Relaxed structures: La3LuO6

Films of La3LuO6 with (11-20) faces were cut to different thicknesses. Each has the bulk's composition, and bare surfaces. The in-plane lattice was held at the bulk's, and all atoms relaxed.

The (11-20) surface of La3LuO6 (P3m1), 3.9 Å film, relaxed in PBE (VASP):
20
Lattice="12.1486 0 0 0 6.6787 0 0 0 14.928" pbc="T T F"
O 8.211 5.53 6.23
O 2.273 5.548 6.349
La 10.487 5.51 6.531
La 4.588 5.555 6.53
O 3.931 3.345 6.605
O 9.716 3.256 6.634
La 1.543 3.222 6.725
O 6.308 1.436 6.921
O 0.01 1.124 7.05
Lu 7.601 3.321 7.062
O 0.01 4.464 7.878
Lu 7.601 6.66 7.866
O 6.308 4.775 8.007
La 1.543 6.562 8.203
O 3.931 0.005 8.323
O 9.716 6.595 8.294
La 4.588 2.215 8.398
La 10.487 2.171 8.397
O 2.273 2.209 8.579
O 8.211 2.191 8.698

The (11-20) surface of La3LuO6 (P3m1), 5.8 Å film, relaxed in PBE (VASP):
30
Lattice="12.1486 0 0 0 6.6787 0 0 0 16.856" pbc="T T F"
O 9.924 3.295 6.198
La 1.972 3.309 6.316
O 4.153 3.412 6.254
O 2.28 5.442 6.427
Lu 7.904 3.134 6.525
O 7.886 5.203 6.616
La 10.367 5.604 6.605
La 4.674 5.735 6.578
O 11.92 0.777 6.905
O 6.351 1.156 6.927
O 9.526 0.054 8.428
O 3.846 0.198 8.428
La 10.758 2.246 8.428
La 4.913 2.351 8.428
O 2.149 2.568 8.428
O 8.332 2.647 8.428
O 11.614 4.685 8.428
O 5.661 4.83 8.428
Lu 7.422 6.516 8.428
La 1.368 6.633 8.428
O 6.351 1.156 9.929
O 11.92 0.777 9.951
O 7.886 5.203 10.24
Lu 7.904 3.134 10.331
La 10.367 5.604 10.251
La 4.674 5.735 10.278
O 2.28 5.442 10.429
La 1.972 3.309 10.54
O 4.153 3.412 10.602
O 9.924 3.295 10.658

The (11-20) surface of La3LuO6 (P3m1), 7.7 Å film, relaxed in PBE (VASP):
40
Lattice="12.1486 0 0 0 6.6787 0 0 0 18.784" pbc="T T F"
O 2.334 5.481 6.225
O 3.911 3.25 6.428
La 10.316 5.505 6.428
La 1.596 3.222 6.529
O 9.662 3.327 6.511
La 4.622 5.383 6.466
O 7.998 5.486 6.615
O 0.111 1.314 6.794
O 6.454 1.453 6.996
Lu 7.564 3.315 7.081
O 12.012 4.519 7.898
La 1.528 6.583 8.088
O 9.935 0.1 8.214
O 3.976 6.548 8.229
Lu 7.73 0.17 8.259
La 10.694 2.339 8.314
La 4.636 2.16 8.427
O 5.998 4.282 8.357
O 2.133 2.263 8.525
O 8.277 2.316 8.768
O 8.277 5.655 10.016
O 2.133 5.602 10.258
O 5.998 0.942 10.427
La 4.636 5.499 10.357
Lu 7.73 3.51 10.525
La 10.694 5.679 10.47
O 3.976 3.208 10.555
O 9.935 3.439 10.569
La 1.528 3.243 10.696
O 12.012 1.18 10.886
Lu 7.564 6.654 11.703
O 6.454 4.792 11.788
O 0.111 4.653 11.99
O 7.998 2.146 12.169
La 4.622 2.043 12.318
La 1.596 6.562 12.254
O 9.662 6.666 12.273
La 10.316 2.166 12.356
O 3.911 6.589 12.356
O 2.334 2.141 12.559
